Orthorhombic Cu5Si from first principles

The starting structure is a calculated one from the Alexandria database (agm003197220).

How was it computed?
We optimised the atoms and lattice with plane-wave r2SCAN in VASP, keeping the symmetry. For comparison we relaxed it with PBEsol (VASP) and the machine-learned potential PET-MAD-S 1.6.

Computing times, on virtual CPUs of a shared AMD EPYC server
Method | k-points | One run
r2SCAN (VASP) | 15×10×15 | not given
r2SCAN (GPAW) | 15×10×15 | 18 min on 8 CPUs
PBEsol (VASP) | 15×10×15 | not given
v2-sregTM (VASP) | 15×10×15 | not given
PET-MAD-S 1.6 | n/a | under 1 s on 1 CPU
One run is the wall time to compute the 6-atom cell from scratch, at fixed geometry with those k-points, plus any analysis of its bands, orbitals and charges, which differs between methods.

The density of states is a broadened average over interpolated bands, and can be 20% or more from the value at the Fermi level itself.

Where are the atoms?
The crystal is orthorhombic (Amm2). Its primitive cell in fractional coordinates:
a, b, c = 2.656, 4.101, 6.545 Å; α, β, γ = 90°, 101.71°, 90°
Si 0.2095 0.5 0.419
Cu 0.9948 0 0.9897
Cu 0.6649 0 0.3298
Cu 0.3302 0 0.6605
Cu 0.875 0.5 0.7499
Cu 0.5455 0.5 0.0911

What does the calculation predict?
Formation energy (eV/atom): r2SCAN gives −0.001, PBEsol gives −0.042, PET-MAD-S 1.6 gives −0.013
Volume per atom (Å³): r2SCAN gives 11.64, PBEsol gives 11.54, PET-MAD-S 1.6 gives 11.60
Bulk modulus (GPa): PET-MAD-S 1.6 gives 143
Density of states at E_F (states/eV per atom): r2SCAN gives 0.25, PBEsol gives 0.27

It has no band gap in r2SCAN, and the states at the Fermi level are mainly Cu d and Cu p.

What is known of its stability?
At 0 K, PET-MAD-S 1.6 finds no imaginary vibration in a supercell of 48 atoms.